Computed properties of PtLi4 (Im-3m)

This crystal was derived from PtHg4 (Im-3m) by replacing Hg by Li.

How was it computed?
Structure relaxed by r2SCAN in the program VASP. Relaxed separately: PBEsol (Quantum ESPRESSO) and the machine-learned potential PET-OMat-S.

Computing times, on virtual CPUs of a shared server
Method | k-points | One run
r2SCAN (VASP) | 8×8×8 | not given
PBEsol (Quantum ESPRESSO) | 8×8×8 | 81 s on 1 CPU
revTPSS (VASP) | 8×8×8 | not given
PET-OMat-S | n/a | under 1 s on 1 CPU
One run is the wall time to compute the 5-atom cell from scratch, at fixed geometry with those k-points, plus any analysis of its bands, orbitals and charges, which differs between methods.

A machine-learned potential finds that this structure, once disturbed, distorts and gains at least 90 meV per atom. The density of states is a broadened average over interpolated bands, and can be 20% or more from the value at the Fermi level itself.

Where are the atoms?
The crystal is cubic (Im-3m). Its primitive cell in extended XYZ format, in Å:
5
Lattice="-2.8848 2.8848 2.8848 2.8848 -2.8848 2.8848 2.8848 2.8848 -2.8848" pbc="T T T"
Pt 0 0 0
Li 1.442 1.442 -1.442
Li -1.442 1.442 1.442
Li 1.442 -1.442 1.442
Li 1.442 1.442 1.442

What does the calculation predict?
Formation energy (eV/atom): r2SCAN gives −0.237, PBEsol gives −0.152, PET-OMat-S gives −0.218
Volume per atom (Å³): r2SCAN gives 19.21, PBEsol gives 19.22, PET-OMat-S gives 19.62
Bulk modulus (GPa): PET-OMat-S gives 33
Density of states at E_F (states/eV per atom): r2SCAN gives 0.21, PBEsol gives 0.22

It has no band gap in r2SCAN, and the states at the Fermi level are mainly Pt p and Pt d.

What is known of its stability?
At 0 K, PET-OMat-S finds it unstable, with imaginary vibration at the zone centre (down to 183i cm⁻¹).